Computed properties of Pb3Sn2MgS6 (C2/m)

This crystal was modelled from Pb3Sn2HgSe6 (C2/m) by replacing Se by S, then replacing Hg by Mg.

Structure relaxed by PBEsol in a DFT program. Relaxed separately: the hybrid HSE06 and the machine-learned potential PET-OMAD-S.

Computing times, on virtual CPUs of a shared AMD EPYC server
Method | k-points | One run
PBEsol | 6×3×6 | 44 s on 1 CPU
r2SCAN | 6×3×6 | 38 s on 1 CPU
PBEsol0 | 4×2×4 | 83 s on 2 CPUs
HSE06 | 4×2×4 | 76 s on 2 CPUs
PET-OMAD-S | n/a | under 1 s on 1 CPU
One run is the wall time to compute the 12-atom cell from scratch, at fixed geometry with those k-points, plus any analysis of its bands, orbitals and charges, which differs between methods. Semilocal runs correct the energies, forces and stresses of PBEsol0 and HSE06 for a coarse k-mesh, and a single run's time leaves them out.

Spin-orbit coupling is left out of the properties listed below, though the crystal holds Pb. The formation energy's elemental references include the S8 molecule. The HSE06 k-mesh is coarse, which can put its gap about 0.1 eV off. A review of the runs doubts the band gap from PBEsol, as a threshold in the analysis may have set a very small gap to zero, or decided whether a gap counts as direct.

The crystal is monoclinic (C2/m). Its primitive cell in extended XYZ format, in Å:
12
Lattice="0 4.0565 0 -1.9762 0 7.9223 8.8726 -2.0283 -0.0212" pbc="T T T"
S 1.518 0 4.646
S 5.379 2.028 3.255
S 2.817 0 0.665
S 4.079 2.028 7.236
S 7.417 0 5.734
S -0.521 2.028 2.167
Sn 5.642 0 1.332
Sn 1.255 2.028 6.57
Mg -0.988 0 3.961
Pb 0 0 0
Pb 4.627 0 5.23
Pb 2.269 2.028 2.671

At 0 K, PBEsol finds no imaginary vibration at the zone centre, though r2SCAN in a DFT program finds a vibration that is very soft or unstable.

Property | PBEsol | HSE06 | PET-OMAD-S
Band gap (eV) | 0.00 | 0.59 | n/a
Formation energy (eV/atom) | −0.655 | −0.635 | −0.654
Volume per atom (Å³) | 23.75 | 24.72 | 23.67
Bulk modulus (GPa) | 59 | n/a | 54
Harmonic-mean electron mass (m_e) | n/a | 0.165 | n/a
Harmonic-mean hole mass (m_e) | n/a | 0.14 | n/a

It has no band gap in PBEsol. The hybrid PBEsol0 in a DFT program disagrees on the band gap, giving 0.94 eV.